Computed properties of Nb3S2 (I4/mmm)

The starting structure is a calculated one from the Alexandria database (agm002236711).

Method
Structure relaxed by r2SCAN+rVV10 in our DFT code. Also run on that structure: the hybrid HSE06 (our DFT code). Relaxed separately: rVV10 (our DFT code) and LDA (VASP).

Computing times, on virtual CPUs of a shared AMD EPYC server
Method | k-points | One run
r2SCAN+rVV10 (our DFT code) | 11×11×11 | 54 s on 1 CPU
r2SCAN+rVV10 (VASP) | 11×11×11 | not given
rVV10 (our DFT code) | 11×11×11 | 50 s on 1 CPU
LDA (VASP) | 11×11×11 | not given
r2SCAN (VASP) | 11×11×11 | not given
HSE06 (our DFT code) | 9×9×9 | 1.7 min on 6 CPUs
HSE03+SOC (our DFT code) | 9×9×9 | 5.9 min on 16 CPUs
One run is the wall time to compute the 5-atom cell from scratch, at fixed geometry with those k-points, plus any analysis of its bands, orbitals and charges, which differs between methods.

The formation energy's elemental references include the S8 molecule. HSE06 tends to make a metal's bands too wide and its moments too large, so a GGA is often nearer to measurement. The density of states is a broadened average over interpolated bands, and can be 20% or more from the value at the Fermi level itself.

Structure
The crystal is tetragonal, I4/mmm (No. 139), with a = 3.339 Å, c = 15.511 Å. Its sites are S 4e (0, 0, 0.1688); Nb 2a (0, 0, 0), 4e (0, 0, 0.3938).

Properties
Formation energy (eV/atom): r2SCAN+rVV10 gives −0.938, rVV10 gives −0.798, LDA gives −0.868
Volume per atom (Å³): r2SCAN+rVV10 gives 17.30, rVV10 gives 18.22, LDA gives 16.24
Bulk modulus (GPa): rVV10 gives 76
Density of states at E_F (states/eV per atom): r2SCAN+rVV10 gives 0.46, HSE06 gives 0.38, rVV10 gives 0.48, LDA gives 0.52
Shear modulus (GPa): rVV10 gives 52
Highest phonon at Γ (cm⁻¹): rVV10 gives 312

It has no band gap in r2SCAN+rVV10, and the states at the Fermi level are mainly Nb d. It has none in HSE06 or HSE03+SOC either. The tight-binding model GFN1-xTB disagrees on the density of states at E_F, giving 1.52 states/eV per atom. VdW-DF2 in the program VASP disagrees on the volume per atom, giving 19.67 Å³.

Stability
At 0 K, rVV10 finds no imaginary vibration at the zone centre.